Relaxed structures: Fe3Co2Pt

Biaxial strain was applied to Fe3Co2Pt in the (001) plane. Positive strain is tensile. Indices refer to the conventional cell of the ordered crystal (Imma). On the tetragonal axes of the simpler crystal in which Co and Pt aren't told apart, (001) is of the type {110}. The atoms and the rest of the lattice relaxed, so that the only stress is the imposed one.

Fe3Co2Pt (Imma), -0.5% biaxial strain in the (001) plane, spin-polarized, relaxed in PBE (VASP):
{"group": "Imma", "cell": {"a": 3.891, "b": 6.427, "c": 11.831}, "sites": [["Co", "4e", 0, 0.25, 0.494], ["Co", "4e", 0, 0.25, 0.8363], ["Fe", "4a", 0, 0, 0], ["Fe", "8h", 0, 0.0262, 0.6637], ["Pt", "4e", 0, 0.25, 0.1683]]}

Fe3Co2Pt (Imma), +0.5% biaxial strain in the (001) plane, spin-polarized, relaxed in PBE (VASP):
{"group": "Imma", "cell": {"a": 3.93, "b": 6.491, "c": 11.709}, "sites": [["Co", "4e", 0, 0.25, 0.4939], ["Co", "4e", 0, 0.25, 0.8364], ["Fe", "4a", 0, 0, 0], ["Fe", "8h", 0, 0.0262, 0.6637], ["Pt", "4e", 0, 0.25, 0.1683]]}

Fe3Co2Pt (Imma), +1% biaxial strain in the (001) plane, spin-polarized, relaxed in PBE (VASP):
{"group": "Imma", "cell": {"a": 3.949, "b": 6.524, "c": 11.645}, "sites": [["Co", "4e", 0, 0.25, 0.4938], ["Co", "4e", 0, 0.25, 0.8364], ["Fe", "4a", 0, 0, 0], ["Fe", "8h", 0, 0.0263, 0.6637], ["Pt", "4e", 0, 0.25, 0.1683]]}

Fe3Co2Pt (Imma), +1% biaxial strain in the (001) plane, other dimensions held, spin-polarized, relaxed in PBE (VASP):
{"group": "Imma", "cell": {"a": 3.949, "b": 6.524, "c": 11.77}, "sites": [["Co", "4e", 0, 0.25, 0.4941], ["Co", "4e", 0, 0.25, 0.8363], ["Fe", "4a", 0, 0, 0], ["Fe", "8h", 0, 0.0261, 0.6638], ["Pt", "4e", 0, 0.25, 0.1683]]}
